Relaxed structures: TiAl2

In TiAl2, one Al atom in 16 (next to 6 Al and 6 Ti) was replaced by Ge or Hg. All runs used one cell of 24 atoms, in which the atoms and the lattice relaxed.

TiAl2 (I41/amd), relaxed in HSE06:
{"group": "I4_1/amd", "origin": 2, "cell": {"a": 3.948, "c": 24.12}, "sites": [["Al", "8e", 0, 0.25, 0.1251], ["Al", "8e", 0, 0.25, 0.7884], ["Ti", "8e", 0, 0.25, 0.2968]]}

TiAl2 (I41/amd), relaxed in HISS:
{"group": "I4_1/amd", "origin": 2, "cell": {"a": 3.94, "c": 23.978}, "sites": [["Al", "8e", 0, 0.25, 0.1254], ["Al", "8e", 0, 0.25, 0.7885], ["Ti", "8e", 0, 0.25, 0.2965]]}

Ge substituting for Al (next to 6 Al and 6 Ti) in TiAl2 (I41/amd), 1 in 16, relaxed in r2SCAN:
24
Lattice="3.9378 3.9418 0 -3.9379 3.9419 0 -1.969 1.971 12.1034" pbc="T T T"
Al -0.005 1.971 0.017
Al -1.969 3.926 0.024
Al 1.969 3.958 0.024
Al 0.005 5.913 0.017
Ti -3.938 3.942 1.886
Ti 0 3.942 1.885
Al -1.969 1.971 2.097
Al -1.969 5.913 2.094
Al -1.969 3.943 3.962
Al 1.968 3.941 3.962
Ti -0.001 1.972 4.164
Ti 0.001 5.912 4.164
Al -1.969 1.971 6.05
Al -3.938 3.942 6.049
Al 0 3.942 6.046
Al -1.969 5.913 6.048
Ti -3.938 5.927 7.938
Ti 0 5.899 7.938
Al -1.998 3.942 8.121
Al -1.94 7.884 8.121
Ge 0 3.942 9.94
Al -3.938 3.942 10.019
Ti -1.969 1.971 10.234
Ti -1.969 5.913 10.233

Ge substituting for Al (next to 6 Al and 6 Ti) in TiAl2 (I41/amd), 1 in 16, relaxed in PBEsol:
24
Lattice="3.922 3.9254 0 -3.9221 3.9255 0 -1.9611 1.9628 12.0797" pbc="T T T"
Al -0.002 1.963 0.013
Al -1.961 3.912 0.025
Al 1.961 3.939 0.025
Al 0.002 5.888 0.013
Ti -3.922 3.926 1.881
Ti 0 3.925 1.88
Al -1.961 1.963 2.097
Al -1.961 5.888 2.094
Al -1.961 3.926 3.95
Al 1.961 3.925 3.95
Ti -0.001 1.964 4.156
Ti 0.001 5.887 4.156
Al -1.961 1.963 6.036
Al -3.922 3.926 6.04
Al 0 3.925 6.037
Al -1.961 5.888 6.034
Ti -3.922 5.904 7.923
Ti 0 5.873 7.923
Al -1.99 3.925 8.111
Al -1.933 7.851 8.111
Ge 0 3.925 9.92
Al -3.922 3.926 9.996
Ti -1.961 1.963 10.214
Ti -1.961 5.888 10.213

Ge substituting for Al (next to 6 Al and 6 Ti) in TiAl2 (I41/amd), 1 in 16, relaxed in HSE06:
24
Lattice="3.9361 3.9387 0 -3.9362 3.9388 0 -1.9681 1.9694 12.0786" pbc="T T T"
Al -0.003 1.969 0.018
Al -1.968 3.926 0.021
Al 1.968 3.952 0.021
Al 0.003 5.908 0.018
Ti -3.936 3.939 1.883
Ti 0 3.939 1.882
Al -1.968 1.969 2.098
Al -1.968 5.908 2.096
Al -1.968 3.94 3.947
Al 1.968 3.938 3.947
Ti -0.002 1.97 4.154
Ti 0.002 5.907 4.154
Al -1.968 1.969 6.04
Al -3.936 3.939 6.036
Al 0 3.939 6.029
Al -1.968 5.908 6.038
Ti -3.936 5.924 7.924
Ti -0.001 5.892 7.924
Al -1.997 3.938 8.112
Al -1.939 7.878 8.112
Ge 0 3.939 9.917
Al -3.936 3.939 9.994
Ti -1.968 1.969 10.212
Ti -1.968 5.908 10.211

Ge substituting for Al (next to 6 Al and 6 Ti) in TiAl2 (I41/amd), 1 in 16, relaxed in HISS:
24
Lattice="3.9264 3.9288 0 -3.9264 3.9288 0 -1.9632 1.9644 12.006" pbc="T T T"
Al -0.003 1.965 0.021
Al -1.963 3.917 0.014
Al 1.963 3.941 0.014
Al 0.003 5.893 0.021
Ti -3.926 3.929 1.876
Ti 0 3.929 1.876
Al -1.963 1.964 2.084
Al -1.963 5.893 2.082
Al -1.963 3.93 3.924
Al 1.963 3.928 3.924
Ti -0.002 1.965 4.123
Ti 0.002 5.892 4.123
Al -1.963 1.964 6.01
Al -3.926 3.929 5.995
Al 0 3.929 5.988
Al -1.963 5.893 6.007
Ti -3.926 5.908 7.884
Ti 0 5.878 7.884
Al -1.991 3.929 8.063
Al -1.936 7.858 8.063
Al -3.926 3.929 9.937
Ge 0 3.929 9.861
Ti -1.963 1.964 10.142
Ti -1.963 5.893 10.142

Hg substituting for Al (next to 6 Al and 6 Ti) in TiAl2 (I41/amd), 1 in 16, relaxed in r2SCAN:
24
Lattice="3.9778 3.9722 0 -3.9775 3.9719 0 -1.9888 1.986 12.0874" pbc="T T T"
Al -0.028 1.986 0.022
Al -1.989 3.967 0.012
Al 1.989 3.978 0.012
Al 0.028 5.958 0.022
Ti -3.978 3.972 1.893
Ti 0 3.972 1.895
Al -1.989 1.986 2.098
Al -1.989 5.958 2.09
Al -1.987 3.973 3.957
Al 1.987 3.972 3.957
Ti 0.001 1.987 4.153
Ti 0 5.958 4.153
Al -1.989 1.986 6.039
Al -3.978 3.972 6.02
Al 0 3.972 6.044
Al -1.989 5.958 6.039
Ti -3.977 5.927 7.912
Ti 0 5.989 7.912
Al -2.001 3.972 8.107
Al -1.976 7.944 8.107
Al -3.978 3.972 10.01
Hg 0 3.972 10.011
Ti -1.989 1.986 10.203
Ti -1.989 5.958 10.204

Hg substituting for Al (next to 6 Al and 6 Ti) in TiAl2 (I41/amd), 1 in 16, relaxed in PBEsol:
24
Lattice="3.962 3.9566 0 -3.9617 3.9563 0 -1.9809 1.9782 12.0553" pbc="T T T"
Al -0.025 1.978 0.016
Al -1.981 3.955 0.013
Al 1.981 3.958 0.013
Al 0.025 5.935 0.016
Ti -3.962 3.956 1.886
Ti 0 3.956 1.887
Al -1.981 1.978 2.095
Al -1.981 5.935 2.086
Al -1.978 3.957 3.942
Al 1.979 3.956 3.942
Ti 0.001 1.979 4.144
Ti 0 5.934 4.144
Al -1.981 1.978 6.021
Al -3.962 3.956 6.008
Al 0 3.956 6.032
Al -1.981 5.935 6.021
Ti -3.961 5.903 7.893
Ti 0 5.966 7.893
Al -1.99 3.956 8.094
Al -1.972 7.913 8.094
Al -3.962 3.956 9.98
Hg 0 3.956 9.983
Ti -1.981 1.978 10.177
Ti -1.981 5.935 10.177

Hg substituting for Al (next to 6 Al and 6 Ti) in TiAl2 (I41/amd), 1 in 16, relaxed in HSE06:
24
Lattice="3.9764 3.9723 0 -3.9761 3.972 0 -1.988 1.986 12.0627" pbc="T T T"
Al -0.026 1.986 0.024
Al -1.988 3.971 0.005
Al 1.988 3.974 0.005
Al 0.026 5.958 0.024
Ti -3.976 3.972 1.893
Ti 0 3.972 1.896
Al -1.988 1.986 2.098
Al -1.988 5.958 2.092
Al -1.986 3.973 3.942
Al 1.986 3.972 3.942
Ti 0.001 1.986 4.14
Ti 0 5.958 4.14
Al -1.988 1.986 6.03
Al -3.976 3.972 6.006
Al 0 3.972 6.029
Al -1.988 5.958 6.031
Ti -3.976 5.922 7.899
Ti 0 5.994 7.899
Al -1.997 3.972 8.1
Al -1.979 7.944 8.1
Al -3.976 3.972 9.983
Hg 0 3.972 9.991
Ti -1.988 1.986 10.177
Ti -1.988 5.958 10.178

Hg substituting for Al (next to 6 Al and 6 Ti) in TiAl2 (I41/amd), 1 in 16, relaxed in HISS:
24
Lattice="3.9666 3.9653 0 -3.9664 3.9651 0 -1.9832 1.9826 11.9928" pbc="T T T"
Al -0.025 1.983 0.031
Al 0.025 5.948 0.031
Ti -3.966 3.965 1.889
Ti 0 3.965 1.892
Al -1.983 1.983 2.086
Al -1.983 5.948 2.081
Al -1.981 3.965 3.921
Al 1.981 3.965 3.921
Ti 0.001 1.983 4.11
Ti -0.001 5.948 4.11
Al -1.983 1.983 6.002
Al -3.966 3.965 5.964
Al 0 3.965 5.987
Al -1.983 5.948 6.003
Ti -3.967 5.911 7.859
Ti 0 5.985 7.859
Al -1.991 3.965 8.051
Al -1.975 7.931 8.051
Al -3.966 3.965 9.927
Hg 0 3.965 9.937
Ti -1.983 1.983 10.111
Ti -1.983 5.948 10.112
Al -3.966 5.946 11.99
Al 0 5.949 11.99
